Tl2As2TiS6 (P-3)

This crystal was modelled from Tl2As2SnS6 (P-3) by replacing Sn by Ti.

VASP relaxed the cell in PBE, with PBE PAW potentials (S, Ti_sv, As, Tl_d), a 450 eV cutoff, Gaussian smearing of 0.02 eV. That geometry also served for GLLB-SC (GPAW). A copy was also relaxed with the machine-learned potential PET-MAD-S 1.6.

Computing times, on virtual CPUs of a shared server
Method | k-points | One run
PBE (VASP) | 4×4×3 | not given
GLLB-SC (GPAW) | 4×4×3 | 2.2 min on 2 CPUs
PET-MAD-S 1.6 | n/a | under 1 s on 1 CPU
One run is the wall time to compute the 11-atom cell from scratch, at fixed geometry with those k-points, plus any analysis of its bands, orbitals and charges, which differs between methods.

Spin-orbit coupling is left out of the properties listed below, though the crystal holds Tl. The formation energy's elemental references include the S8 molecule.

The crystal is trigonal (P-3). Its primitive cell in JSON:
{"lattice_angstrom": [[-3.3019, 5.719, 0.0], [-3.3019, -5.719, 0.0], [0.0, 0.0, 7.4167]], "species": ["S", "S", "S", "S", "S", "S", "As", "As", "Ti", "Tl", "Tl"], "fractional": [[0.7545, 0.0819, 0.7987], [0.9181, 0.6726, 0.7987], [0.3274, 0.2455, 0.7987], [0.2455, 0.9181, 0.2013], [0.0819, 0.3274, 0.2013], [0.6726, 0.7545, 0.2013], [0.6667, 0.3333, 0.9489], [0.3333, 0.6667, 0.0511], [0.0, 0.0, 0.0], [0.3333, 0.6667, 0.5916], [0.6667, 0.3333, 0.4084]]}

Property | Method and value
Band gap (eV) | PBE gives 0.86, GLLB-SC gives 1.63
Formation energy (eV/atom) | PBE gives −0.541, PET-MAD-S 1.6 gives −0.692
Volume per atom (Å³) | PBE gives 25.46, PET-MAD-S 1.6 gives 24.84
Bulk modulus (GPa) | PBE gives 27, PET-MAD-S 1.6 gives 31

In PBE the gap is indirect; the valence edge is mainly S p; the conduction edge is mainly Ti d.

At 0 K, PBE finds no imaginary vibration at the zone centre.